Relaxed structures: MgZnSe2

Films of MgZnSe2 with (100) faces were cut to different thicknesses. Each has the bulk's composition, and bare surfaces. Indices refer to the conventional cell of the ordered crystal (Pmn21). On the cubic axes of the simpler crystal in which Mg and Zn aren't told apart, (100) is of the type {110}. The in-plane lattice was held at the bulk's, and all atoms relaxed.

MgZnSe2 (Pmn21), relaxed in PBEsol (our DFT code):
{"group": "Pmn2_1", "cell": {"a": 4.077, "b": 8.213, "c": 5.78}, "sites": [["Mg", "2a", 0, 0.1324, 0.9991], ["Se", "2a", 0, 0.3844, 0.7339], ["Se", "2a", 0, 0.8673, 0.7637], ["Zn", "2a", 0, 0.6185, 0.9951]]}

MgZnSe2 (Pmn21), relaxed in vdW-DF-cx (SIESTA):
{"group": "Pmn2_1", "cell": {"a": 4.139, "b": 8.295, "c": 5.859}, "sites": [["Mg", "2a", 0, 0.1335, 0], ["Se", "2a", 0, 0.3841, 0.735], ["Se", "2a", 0, 0.87, 0.7615], ["Zn", "2a", 0, 0.6208, 0.9954]]}

The (100) surface of MgZnSe2 (Pmn21), 4.1 Å film, relaxed in HSE06 (our DFT code):
8
Lattice="8.2607 0 0 0 5.8251 0 0 0 15.0391" pbc="T T F"
Se 5.09 1.604 6.329
Se 1.082 1.778 6.335
Zn 3.133 2.673 7.206
Mg 7.173 2.634 7.287
Mg 1.087 5.547 7.752
Zn 5.128 5.586 7.833
Se 3.171 4.516 8.71
Se 7.179 4.691 8.704

The (100) surface of MgZnSe2 (Pmn21), 4.1 Å film, relaxed in PBEsol (our DFT code):
8
Lattice="8.2132 0 0 0 5.7803 0 0 0 15.0391" pbc="T T F"
Se 5.045 1.585 6.32
Se 1.08 1.802 6.329
Zn 3.121 2.648 7.227
Mg 7.117 2.587 7.35
Mg 1.096 5.477 7.689
Zn 5.093 5.539 7.812
Se 3.168 4.476 8.719
Se 7.133 4.693 8.71

The (100) surface of MgZnSe2 (Pmn21), 4.1 Å film, relaxed in r2SCAN (our DFT code):
8
Lattice="8.2343 0 0 0 5.8031 0 0 0 15.0391" pbc="T T F"
Se 5.064 1.594 6.329
Se 1.082 1.788 6.342
Zn 3.127 2.662 7.214
Mg 7.142 2.614 7.307
Mg 1.092 5.516 7.732
Zn 5.108 5.563 7.825
Se 3.17 4.495 8.71
Se 7.152 4.689 8.697

The (100) surface of MgZnSe2 (Pmn21), 4.1 Å film, relaxed in vdW-DF-cx (SIESTA):
8
Lattice="8.2962 0 0 0 5.859 0 0 0 15.0391" pbc="T T F"
Se 5.113 1.607 6.271
Se 1.074 1.828 6.275
Zn 3.151 2.68 7.23
Mg 7.188 2.625 7.377
Mg 1.108 5.554 7.662
Zn 5.145 5.609 7.809
Se 3.183 4.537 8.768
Se 7.223 4.758 8.764

The (100) surface of MgZnSe2 (Pmn21), 6.1 Å film, relaxed in HSE06 (our DFT code):
12
Lattice="8.2607 0 0 0 5.8251 0 0 0 17.0781" pbc="T T F"
Se 1.086 1.525 6.332
Se 5.099 1.42 6.385
Mg 7.202 2.735 6.791
Zn 3.112 2.644 6.91
Mg 1.069 0.182 8.539
Zn 5.141 0.205 8.539
Se 3.159 4.46 8.539
Se 7.178 4.574 8.539
Zn 3.112 2.644 10.168
Mg 7.202 2.735 10.287
Se 5.099 1.42 10.693
Se 1.086 1.525 10.746

The (100) surface of MgZnSe2 (Pmn21), 6.1 Å film, relaxed in PBEsol (our DFT code):
12
Lattice="8.2132 0 0 0 5.7803 0 0 0 17.0781" pbc="T T F"
Se 1.095 1.516 6.323
Se 5.051 1.386 6.389
Mg 7.153 2.709 6.813
Zn 3.096 2.611 6.957
Mg 1.075 0.199 8.539
Zn 5.109 0.226 8.539
Se 3.16 4.432 8.539
Se 7.126 4.569 8.539
Zn 3.096 2.611 10.121
Mg 7.153 2.709 10.265
Se 5.051 1.386 10.689
Se 1.095 1.516 10.755

The (100) surface of MgZnSe2 (Pmn21), 6.1 Å film, relaxed in r2SCAN (our DFT code):
12
Lattice="8.2343 0 0 0 5.8031 0 0 0 17.0781" pbc="T T F"
Se 1.089 1.525 6.336
Se 5.076 1.407 6.391
Mg 7.175 2.73 6.788
Zn 3.104 2.623 6.935
Mg 1.069 0.181 8.539
Zn 5.124 0.211 8.539
Se 3.158 4.443 8.539
Se 7.149 4.564 8.539
Zn 3.104 2.623 10.143
Mg 7.175 2.73 10.29
Se 5.076 1.407 10.687
Se 1.089 1.525 10.742

The (100) surface of MgZnSe2 (Pmn21), 6.1 Å film, relaxed in vdW-DF-cx (SIESTA):
12
Lattice="8.2962 0 0 0 5.859 0 0 0 17.0781" pbc="T T F"
Se 5.108 1.393 6.334
Se 1.09 1.501 6.277
Mg 7.224 2.762 6.766
Zn 3.115 2.66 6.917
Mg 1.087 0.21 8.539
Zn 5.186 0.253 8.539
Se 3.195 4.507 8.539
Se 7.215 4.62 8.539
Zn 3.115 2.66 10.161
Mg 7.224 2.762 10.313
Se 5.108 1.393 10.744
Se 1.09 1.501 10.802

The (100) surface of MgZnSe2 (Pmn21), 8.2 Å film, relaxed in HSE06 (our DFT code):
16
Lattice="8.2607 0 0 0 5.8251 0 0 0 19.1172" pbc="T T F"
Se 1.094 1.545 6.267
Se 5.09 1.41 6.357
Mg 7.2 2.656 6.918
Zn 3.112 2.602 6.993
Mg 1.077 0.116 8.367
Zn 5.131 0.102 8.411
Se 3.154 4.414 8.598
Se 7.184 4.533 8.601
Se 5.107 1.502 10.519
Se 1.076 1.62 10.516
Zn 3.13 3.015 10.706
Mg 7.184 3.029 10.751
Zn 5.149 5.515 12.125
Mg 1.061 5.569 12.2
Se 3.171 4.323 12.76
Se 7.167 4.458 12.85

The (100) surface of MgZnSe2 (Pmn21), 8.2 Å film, relaxed in PBEsol (our DFT code):
16
Lattice="8.2132 0 0 0 5.7803 0 0 0 19.1172" pbc="T T F"
Se 1.1 1.549 6.257
Se 5.043 1.377 6.371
Zn 3.095 2.566 7.041
Mg 7.151 2.618 6.979
Mg 1.087 0.124 8.355
Zn 5.095 0.111 8.423
Se 3.155 4.376 8.614
Se 7.135 4.527 8.628
Se 5.059 1.485 10.503
Se 1.078 1.637 10.49
Zn 3.118 3.001 10.695
Mg 7.126 3.014 10.763
Mg 1.062 5.508 12.138
Zn 5.118 5.456 12.076
Se 3.17 4.267 12.746
Se 7.113 4.439 12.86

The (100) surface of MgZnSe2 (Pmn21), 8.2 Å film, relaxed in r2SCAN (our DFT code):
16
Lattice="8.2343 0 0 0 5.8031 0 0 0 19.1172" pbc="T T F"
Se 1.097 1.548 6.273
Se 5.065 1.394 6.369
Mg 7.171 2.65 6.916
Zn 3.104 2.582 7.015
Mg 1.077 0.118 8.37
Zn 5.112 0.107 8.422
Se 3.151 4.394 8.6
Se 7.156 4.522 8.602
Se 5.083 1.493 10.517
Se 1.079 1.62 10.516
Zn 3.122 3.008 10.695
Mg 7.158 3.019 10.747
Zn 5.13 5.484 12.102
Mg 1.063 5.552 12.201
Se 3.17 4.295 12.749
Se 7.138 4.449 12.845

The (100) surface of MgZnSe2 (Pmn21), 8.2 Å film, relaxed in vdW-DF-cx (SIESTA):
16
Lattice="8.2962 0 0 0 5.859 0 0 0 19.1172" pbc="T T F"
Se 1.087 1.551 6.182
Se 5.097 1.385 6.291
Mg 7.211 2.672 6.937
Zn 3.113 2.603 7.007
Mg 1.096 0.119 8.307
Zn 5.17 0.127 8.39
Se 3.188 4.451 8.614
Se 7.221 4.574 8.649
Se 5.108 1.521 10.503
Se 1.076 1.644 10.468
Zn 3.126 3.056 10.727
Mg 7.2 3.048 10.81
Zn 5.183 5.532 12.11
Mg 1.085 5.602 12.18
Se 3.199 4.314 12.826
Se 7.209 4.481 12.935

The (100) surface of MgZnSe2 (Pmn21), 10.2 Å film, relaxed in HSE06 (our DFT code):
20
Lattice="8.2607 0 0 0 5.8251 0 0 0 21.1562" pbc="T T F"
Se 1.099 1.496 6.282
Se 5.084 1.37 6.372
Mg 7.2 2.631 6.843
Zn 3.111 2.582 6.961
Mg 1.078 0.107 8.422
Zn 5.128 0.1 8.464
Se 7.182 4.527 8.5
Se 3.155 4.401 8.558
Se 5.115 1.464 10.578
Se 1.074 1.567 10.578
Zn 3.13 2.965 10.578
Mg 7.194 3.024 10.578
Se 3.155 4.401 12.599
Mg 1.078 0.107 12.734
Zn 5.128 0.1 12.693
Se 7.182 4.527 12.656
Zn 3.111 2.582 14.195
Mg 7.2 2.631 14.313
Se 5.084 1.37 14.784
Se 1.099 1.496 14.875

The (100) surface of MgZnSe2 (Pmn21), 10.2 Å film, relaxed in PBEsol (our DFT code):
20
Lattice="8.2132 0 0 0 5.7803 0 0 0 21.1562" pbc="T T F"
Se 1.109 1.49 6.286
Se 5.032 1.333 6.396
Mg 7.15 2.59 6.896
Zn 3.094 2.549 7.022
Mg 1.088 0.115 8.431
Zn 5.09 0.11 8.485
Se 7.13 4.521 8.51
Se 3.155 4.362 8.584
Se 5.075 1.446 10.578
Se 1.077 1.572 10.578
Zn 3.118 2.938 10.578
Mg 7.145 3.018 10.578
Se 3.155 4.362 12.572
Se 7.13 4.521 12.647
Mg 1.088 0.115 12.726
Zn 5.09 0.11 12.671
Zn 3.094 2.549 14.135
Mg 7.15 2.59 14.26
Se 5.032 1.333 14.76
Se 1.109 1.49 14.871

The (100) surface of MgZnSe2 (Pmn21), 10.2 Å film, relaxed in r2SCAN (our DFT code):
20
Lattice="8.2343 0 0 0 5.8031 0 0 0 21.1562" pbc="T T F"
Se 1.103 1.499 6.29
Se 5.059 1.356 6.388
Mg 7.172 2.625 6.847
Zn 3.103 2.563 6.991
Mg 1.079 0.107 8.427
Zn 5.108 0.102 8.475
Se 7.153 4.517 8.504
Se 3.152 4.38 8.569
Se 5.094 1.454 10.578
Se 1.076 1.565 10.578
Zn 3.123 2.95 10.578
Mg 7.169 3.016 10.578
Se 3.152 4.38 12.588
Mg 1.079 0.107 12.73
Zn 5.108 0.102 12.681
Se 7.153 4.517 12.652
Zn 3.103 2.563 14.165
Mg 7.172 2.625 14.309
Se 5.059 1.356 14.768
Se 1.103 1.499 14.866

The (100) surface of MgZnSe2 (Pmn21), 10.2 Å film, relaxed in vdW-DF-cx (SIESTA):
20
Lattice="8.2962 0 0 0 5.859 0 0 0 21.1562" pbc="T T F"
Se 1.104 1.472 6.208
Se 5.091 1.338 6.299
Mg 7.221 2.642 6.817
Zn 3.116 2.589 6.956
Mg 1.101 0.12 8.402
Zn 5.162 0.129 8.44
Se 7.219 4.57 8.488
Se 3.189 4.436 8.556
Se 5.126 1.472 10.578
Se 1.07 1.586 10.578
Zn 3.133 2.99 10.578
Mg 7.206 3.06 10.578
Se 3.189 4.436 12.6
Zn 5.162 0.129 12.716
Se 7.219 4.57 12.668
Mg 1.101 0.12 12.754
Zn 3.116 2.589 14.2
Mg 7.221 2.642 14.339
Se 5.091 1.338 14.857
Se 1.104 1.472 14.948
